Relaxed structures: Na2FeO3

Biaxial strain was applied to Na2FeO3 in the (001) plane. Positive strain is tensile. Indices refer to the conventional cell of the ordered crystal (Cmc21). The atoms and the rest of the lattice relaxed, so that the only stress is the imposed one.

Na2FeO3 (Cmc21), spin-polarized, relaxed in PBEsol (VASP):
{"group": "Cmc2_1", "cell": {"a": 10.224, "b": 6.484, "c": 5.061}, "sites": [["Fe", "4a", 0, 0.3366, 0.9502], ["Na", "8b", 0.1601, 0.1653, 0.4827], ["O", "4a", 0, 0.4079, 0.5971], ["O", "8b", 0.1347, 0.1859, 0.0146]]}

Na2FeO3 (Cmc21), spin-polarized, relaxed in LDA+U (SIESTA):
{"group": "Cmc2_1", "cell": {"a": 10.026, "b": 6.53, "c": 4.884}, "sites": [["Fe", "4a", 0, 0.1592, 0.4564], ["Na", "8b", 0.1616, 0.3421, 0.9906], ["O", "4a", 0, 0.1038, 0.0781], ["O", "8b", 0.1363, 0.3147, 0.5132]]}

Na2FeO3 (Cmc21), -0.5% biaxial strain in the (001) plane, spin-polarized, relaxed in PBEsol (VASP):
{"group": "Cmc2_1", "cell": {"a": 10.172, "b": 6.451, "c": 5.092}, "sites": [["Fe", "4a", 0, 0.1637, 0.5501], ["Na", "8b", 0.1599, 0.3341, 0.0196], ["O", "4a", 0, 0.0921, 0.9007], ["O", "8b", 0.135, 0.3149, 0.4839]]}

Na2FeO3 (Cmc21), -0.5% biaxial strain in the (001) plane, spin-polarized, relaxed in LDA+U (SIESTA):
{"group": "Cmc2_1", "cell": {"a": 9.976, "b": 6.497, "c": 4.917}, "sites": [["Fe", "4a", 0, 0.3405, 0.4556], ["Na", "8b", 0.1614, 0.1583, 0.9884], ["O", "4a", 0, 0.3961, 0.0805], ["O", "8b", 0.1367, 0.1847, 0.5146]]}

Na2FeO3 (Cmc21), +0.5% biaxial strain in the (001) plane, spin-polarized, relaxed in PBEsol (VASP):
{"group": "Cm", "cell": {"a": 6.516, "b": 10.274, "c": 5.035, "beta": 90.01}, "sites": [["Fe", "2a", 0.1631, 0, 0.4505], ["Fe", "2a", 0.337, 0.5, 0.9506], ["Na", "4b", 0.1648, 0.3399, 0.4845], ["Na", "4b", 0.3352, 0.1602, 0.9845], ["O", "2a", 0.092, 0, 0.0953], ["O", "2a", 0.4082, 0.5, 0.5955], ["O", "4b", 0.1865, 0.3659, 0.0136], ["O", "4b", 0.3135, 0.1344, 0.5135]]}

Na2FeO3 (Cmc21), +0.5% biaxial strain in the (001) plane, spin-polarized, relaxed in LDA+U (SIESTA):
{"group": "Cmc2_1", "cell": {"a": 10.077, "b": 6.563, "c": 4.854}, "sites": [["Fe", "4a", 0, 0.1589, 0.4572], ["Na", "8b", 0.1617, 0.3427, 0.9924], ["O", "4a", 0, 0.104, 0.0757], ["O", "8b", 0.1359, 0.3139, 0.5122]]}

Na2FeO3 (Cmc21), +1% biaxial strain in the (001) plane, spin-polarized, relaxed in PBEsol (VASP):
{"group": "Cm", "cell": {"a": 6.548, "b": 10.325, "c": 5.005, "beta": 90.01}, "sites": [["Fe", "2a", 0.1628, 0, 0.4508], ["Fe", "2a", 0.3373, 0.5, 0.9508], ["Na", "4b", 0.1642, 0.3398, 0.4867], ["Na", "4b", 0.3358, 0.1603, 0.9866], ["O", "2a", 0.0921, 0, 0.0932], ["O", "2a", 0.408, 0.5, 0.5933], ["O", "4b", 0.1872, 0.3663, 0.0124], ["O", "4b", 0.3127, 0.1339, 0.5123]]}

Na2FeO3 (Cmc21), +1% biaxial strain in the (001) plane, spin-polarized, relaxed in LDA+U (SIESTA):
{"group": "Cm", "cell": {"a": 6.595, "b": 10.127, "c": 4.825, "beta": 90.01}, "sites": [["Fe", "2a", 0.1587, 0, 0.542], ["Fe", "2a", 0.3413, 0.5, 0.042], ["Na", "4b", 0.157, 0.3382, 0.5058], ["Na", "4b", 0.343, 0.1618, 0.0058], ["O", "2a", 0.1037, 0, 0.9262], ["O", "2a", 0.3962, 0.5, 0.4264], ["O", "4b", 0.1868, 0.3644, 0.9891], ["O", "4b", 0.3133, 0.1355, 0.489]]}

Na2FeO3 (Cmc21), +1% biaxial strain in the (001) plane, other dimensions held, spin-polarized, relaxed in PBEsol (VASP):
{"group": "Cm", "cell": {"a": 6.548, "b": 10.325, "c": 5.063, "beta": 90.0}, "sites": [["Fe", "2a", 0.1627, 0, 0.4505], ["Fe", "2a", 0.3375, 0.5, 0.9506], ["Na", "4b", 0.165, 0.3401, 0.484], ["Na", "4b", 0.335, 0.16, 0.984], ["O", "2a", 0.091, 0, 0.097], ["O", "2a", 0.4091, 0.5, 0.5972], ["O", "4b", 0.1873, 0.3665, 0.0132], ["O", "4b", 0.3126, 0.1337, 0.5131]]}

Na2FeO3 (Cmc21), +1% biaxial strain in the (001) plane, other dimensions held, spin-polarized, relaxed in LDA+U (SIESTA):
{"group": "Cmc2_1", "cell": {"a": 10.127, "b": 6.595, "c": 4.884}, "sites": [["Fe", "4a", 0, 0.3413, 0.9568], ["Na", "8b", 0.1614, 0.1578, 0.4916], ["O", "4a", 0, 0.3974, 0.578], ["O", "8b", 0.1354, 0.1868, 0.012]]}
